Computed properties of PtPd3Ge4 (Cmc21)

PtPd3Ge4 was modelled from PtPd3Si4 (Cmc21; itself made from PdSi by substitution) by replacing Si by Ge.

How was it computed?
r2SCAN: meta-GGA DFT (VASP), gave the structure
PBEsol: plane-wave DFT (GPAW), relaxed for itself
PET-OMat-S: machine-learned potential, relaxed for itself

Computing times, on virtual CPUs of a shared server
Method | k-points | One run
r2SCAN (VASP) | 6×6×6 | not given
r2SCAN (GPAW) | 6×6×6 | 13 min on 8 CPUs
PBEsol (GPAW) | 6×6×6 | 5.1 min on 8 CPUs
LAK (VASP) | 6×6×6 | not given
PET-OMat-S | n/a | under 1 s on 1 CPU
One run is the wall time to compute the 16-atom cell from scratch, at fixed geometry with those k-points, plus any analysis of its bands, orbitals and charges, which differs between methods.

The density of states is a broadened average over interpolated bands, and can be 20% or more from the value at the Fermi level itself.

Where are the atoms?
The crystal is orthorhombic (Cmc21). Its primitive cell in extended XYZ format, in Å:
16
Lattice="3.6157 -6.2256 0 3.6157 6.2256 0 0 0 5.7613" pbc="T T T"
Ge 3.616 -5.215 1.802
Ge 5.389 2.064 3.954
Ge 3.616 5.215 4.682
Ge 1.842 -2.064 1.073
Ge 3.616 1.101 1.816
Ge 1.842 2.064 3.954
Ge 3.616 -1.101 4.696
Ge 5.389 -2.064 1.073
Pd 3.616 3.531 2.864
Pd 1.825 -0.354 2.894
Pd 1.825 0.354 0.013
Pd 5.406 -0.354 2.894
Pd 3.616 -3.531 5.745
Pd 5.406 0.354 0.013
Pt 3.616 2.789 5.75
Pt 3.616 -2.789 2.869

What does the calculation predict?
Method | Formation energy (eV/atom) | Volume per atom (Å³) | Bulk modulus (GPa) | Density of states within 0.4 eV of E_F (states/eV per atom)
r2SCAN | −0.451 | 16.21 | n/a | 0.27
PBEsol | −0.524 | 15.90 | n/a | 0.28
PET-OMat-S | −0.460 | 16.69 | 127 | n/a

It has no band gap in r2SCAN.

What is known of its stability?
At 0 K, PET-OMat-S finds no imaginary vibration in a supercell of 32 atoms.